Relaxed structures: SnZnO2

In SnZnO2, every Zn atom was replaced by Mg, Cu or Cd. Each began in the structure of SnZnO2, and the atoms and the lattice relaxed within its symmetry.

SnZnO2 (P4mm), unstable to distortion according to a learned potential, relaxed in vdW-DF (SIESTA):
{"group": "P4mm", "cell": {"a": 3.982, "c": 4.575}, "sites": [["O", "2c", 0, 0.5, 0.9651], ["Sn", "1a", 0, 0, 0.2171], ["Zn", "1b", 0.5, 0.5, 0.8526]]}

SnMgO2 (P4mm), unstable to distortion according to a learned potential, relaxed in vdW-DF (SIESTA):
{"group": "P4mm", "cell": {"a": 3.972, "c": 5.029}, "sites": [["Mg", "1b", 0.5, 0.5, 0.8724], ["O", "2c", 0, 0.5, 0.967], ["Sn", "1a", 0, 0, 0.1936]]}

SnCuO2 (P4mm), relaxed in PBE+D3(BJ) (VASP):
{"group": "P4mm", "cell": {"a": 3.858, "c": 4.056}, "sites": [["Cu", "1b", 0.5, 0.5, 0.8639], ["O", "2c", 0, 0.5, 0.9485], ["Sn", "1a", 0, 0, 0.2391]]}

SnCuO2 (P4mm), relaxed in vdW-DF (SIESTA):
{"group": "P4mm", "cell": {"a": 3.959, "c": 4.387}, "sites": [["Cu", "1b", 0.5, 0.5, 0.8703], ["O", "2c", 0, 0.5, 0.9519], ["Sn", "1a", 0, 0, 0.2259]]}

SnCdO2 (P4mm), unstable to distortion according to a learned potential, relaxed in vdW-DF (SIESTA):
{"group": "P4mm", "cell": {"a": 4.142, "c": 4.574}, "sites": [["Cd", "1b", 0.5, 0.5, 0.7991], ["O", "2c", 0, 0.5, 0.9918], ["Sn", "1a", 0, 0, 0.2172]]}

SnCdO2 (P4mm), held on the lattice of SnZnO2, relaxed in vdW-DF (SIESTA):
{"group": "P4mm", "cell": {"a": 3.982, "c": 4.574}, "sites": [["Cd", "1b", 0.5, 0.5, 0.772], ["O", "2c", 0, 0.5, 0.9993], ["Sn", "1a", 0, 0, 0.2294]]}
